Relaxed structures: Au6Al

Hydrostatic pressure was applied to Au6Al. The atoms and the lattice relaxed at each pressure.

Au6Al (R-3), unstable to distortion according to a learned potential, relaxed in PBEsol (GPAW):
{"group": "R-3", "cell": {"a": 11.912, "c": 2.914}, "sites": [["Al", "3a", 0, 0, 0], ["Au", "18f", 0.0388, 0.8113, 0.73]]}

Au6Al (R-3), unstable to distortion according to a learned potential, relaxed in optB86b-vdW (VASP):
{"group": "R-3", "cell": {"a": 11.91, "c": 2.956}, "sites": [["Al", "3a", 0, 0, 0], ["Au", "18f", 0.0381, 0.8111, 0.7316]]}

Au6Al (R-3), unstable to distortion according to a learned potential, relaxed in r2SCAN+D3(BJ) (VASP):
{"group": "R-3", "cell": {"a": 11.79, "c": 2.974}, "sites": [["Al", "3a", 0, 0, 0], ["Au", "18f", 0.0372, 0.8111, 0.7319]]}

Au6Al (R-3), at 5 GPa, relaxed in r2SCAN (VASP):
{"group": "R-3", "cell": {"a": 11.832, "c": 2.902}, "sites": [["Al", "3a", 0, 0, 0], ["Au", "18f", 0.0381, 0.8112, 0.7302]]}

Au6Al (R-3), at 5 GPa, relaxed in PBEsol (GPAW):
{"group": "R-3", "cell": {"a": 11.816, "c": 2.876}, "sites": [["Al", "3a", 0, 0, 0], ["Au", "18f", 0.0394, 0.8114, 0.7276]]}

Au6Al (R-3), at 10 GPa, relaxed in r2SCAN (VASP):
{"group": "R-3", "cell": {"a": 11.747, "c": 2.865}, "sites": [["Al", "3a", 0, 0, 0], ["Au", "18f", 0.0387, 0.8114, 0.7277]]}

Au6Al (R-3), at 10 GPa, relaxed in PBEsol (GPAW):
{"group": "R-3", "cell": {"a": 11.731, "c": 2.846}, "sites": [["Al", "3a", 0, 0, 0], ["Au", "18f", 0.0397, 0.8114, 0.7259]]}

Au6Al (R-3), at 15 GPa, relaxed in r2SCAN (VASP):
{"group": "R-3", "cell": {"a": 11.668, "c": 2.836}, "sites": [["Al", "3a", 0, 0, 0], ["Au", "18f", 0.0391, 0.8114, 0.7259]]}

Au6Al (R-3), at 15 GPa, relaxed in PBEsol (GPAW):
{"group": "R-3", "cell": {"a": 11.654, "c": 2.821}, "sites": [["Al", "3a", 0, 0, 0], ["Au", "18f", 0.0399, 0.8114, 0.7246]]}

Au6Al (R-3), at 20 GPa, relaxed in r2SCAN (VASP):
{"group": "R-3", "cell": {"a": 11.596, "c": 2.812}, "sites": [["Al", "3a", 0, 0, 0], ["Au", "18f", 0.0394, 0.8115, 0.7245]]}

Au6Al (R-3), at 20 GPa, relaxed in PBEsol (GPAW):
{"group": "R-3", "cell": {"a": 11.583, "c": 2.8}, "sites": [["Al", "3a", 0, 0, 0], ["Au", "18f", 0.0401, 0.8115, 0.7236]]}

Au6Al (R-3), at 20 GPa, relaxed in optB86b-vdW (VASP):
{"group": "R-3", "cell": {"a": 11.599, "c": 2.807}, "sites": [["Al", "3a", 0, 0, 0], ["Au", "18f", 0.0399, 0.8114, 0.7238]]}

Au6Al (R-3), at 20 GPa, relaxed in r2SCAN+D3(BJ) (VASP):
{"group": "R-3", "cell": {"a": 11.552, "c": 2.797}, "sites": [["Al", "3a", 0, 0, 0], ["Au", "18f", 0.0396, 0.8115, 0.7238]]}
